Relaxed structures: InBiPBr

The amount of S in a sheet of strained InBiPBr was varied, by putting it in place of one Br atom in cells of 36 and 16 atoms. In each cell the atoms relaxed at a fixed lattice.

A sheet of InBiPBr, under +2% of biaxial strain in its plane, relaxed in PBEsol (GPAW):
4
Lattice="4.0834 0 0 -2.0417 3.5363 0 0 0 17.9328" pbc="T T F"
Bi 0 2.358 6.614
P 0 0 8.029
In 2.042 1.179 9.72
Br 0 2.358 11.405

S substituting for Br in a sheet of InBiPBr, under +2% of biaxial strain in its plane, 11.1% S, spin-polarized, relaxed in PBEsol (GPAW):
36
Lattice="12.2501 0 0 -6.125 10.6089 0 0 0 17.9328" pbc="T T F"
Bi 0 2.358 6.547
Bi 4.104 2.306 6.622
Bi 8.146 2.306 6.622
Bi -2.008 5.938 6.622
Bi 2.008 5.938 6.622
Bi 6.125 5.894 6.61
Bi -4.028 9.438 6.622
Bi 4.028 9.438 6.622
Bi 0 9.43 6.736
P 0 0.012 7.963
P -2.031 3.53 7.963
P 2.031 3.53 7.963
P 6.125 3.526 8.023
P -4.074 7.078 8.023
P 4.074 7.078 8.023
P 3.998 0.049 8.143
P 8.252 0.049 8.143
P 0 6.974 8.143
In 4.069 4.707 9.694
In 8.181 4.707 9.694
In 6.125 8.268 9.694
In 6.125 1.189 9.752
In 1.887 1.268 9.765
In 10.363 1.268 9.765
In 0 4.536 9.765
In -2.05 8.246 9.752
In 2.05 8.246 9.752
S 0 2.358 11.138
Br 3.993 2.36 11.388
Br 8.257 2.36 11.388
Br -1.999 5.814 11.388
Br 1.999 5.814 11.388
Br 6.125 5.894 11.371
Br 0 9.43 11.427
Br -4.131 9.507 11.388
Br 4.131 9.507 11.388

S substituting for Br in a sheet of InBiPBr, under +2% of biaxial strain in its plane, 25% S, relaxed in PBEsol (GPAW):
16
Lattice="8.1667 0 0 -4.0834 7.0726 0 0 0 17.9328" pbc="T T F"
Bi 4.083 2.304 6.61
Bi 0 2.358 6.575
Bi -1.995 5.921 6.61
Bi 1.995 5.921 6.61
P 0 0.009 8.004
P -2.034 3.532 8.004
P 2.034 3.532 8.004
P 4.083 0 8.145
In 4.083 4.715 9.72
In 1.898 1.262 9.819
In 6.269 1.262 9.819
In 0 4.549 9.819
S 0 2.358 11.198
Br 4.083 2.356 11.378
Br -2.04 5.895 11.378
Br 2.04 5.895 11.378
